TaNbVN3 (Imm2)

The starting structure is that of NbN (Fm-3m), with 1/3 of the Nb replaced by V and 1/3 of the Nb replaced by Ta in one ordered arrangement.

PBEsol: plane-wave DFT (Quantum ESPRESSO), gave the structure
SevenNet-0: machine-learned potential, relaxed for itself
r2SCAN: meta-GGA DFT (VASP), at the PBEsol geometry

Computing times, on virtual CPUs of a shared server
Method | k-points | One run
PBEsol (Quantum ESPRESSO) | 14×14×14 | 3.6 min on 16 CPUs
r2SCAN (VASP) | 14×14×14 | not given
SevenNet-0 | n/a | under 1 s on 1 CPU
One run is the wall time to compute the 6-atom cell from scratch, at fixed geometry with those k-points, plus any analysis of its bands, orbitals and charges, which differs between methods.

A machine-learned potential finds that this structure, once disturbed, distorts and gains at least 24 meV per atom. The density of states is a broadened average over interpolated bands, and can be 20% or more from the value at the Fermi level itself. Bulk TaNbVN3 was computed with parallel spins. At its relaxed geometry under PBEsol, one antiparallel start ends within 15 meV per magnetic atom, so the true order is left open.

The crystal is orthorhombic (Imm2). Its primitive cell in JSON:
{"lattice_angstrom": [[-3.034, 0.0, 0.0], [0.0, 4.2882, 0.0], [1.517, -2.1441, -4.574]], "species": ["N", "N", "N", "V", "Nb", "Ta"], "fractional": [[0.9906, 0.9906, 0.9812], [0.3434, 0.3434, 0.6868], [0.6734, 0.6734, 0.3467], [0.3177, 0.8177, 0.6353], [0.6707, 0.1707, 0.3414], [0.0042, 0.5042, 0.0085]]}

At 0 K, SevenNet-0 finds it unstable, with imaginary vibration at the zone centre (down to 113i cm⁻¹).

Formation energy (eV/atom): PBEsol gives −1.167, SevenNet-0 gives −0.948
Spin moment per atom (μB): PBEsol gives 0.08, r2SCAN gives 0.24
Volume per atom (Å³): PBEsol gives 9.92, SevenNet-0 gives 10.36
Density of states at E_F (states/eV per atom): PBEsol gives 0.57, r2SCAN gives 0.34

It has no band gap in PBEsol.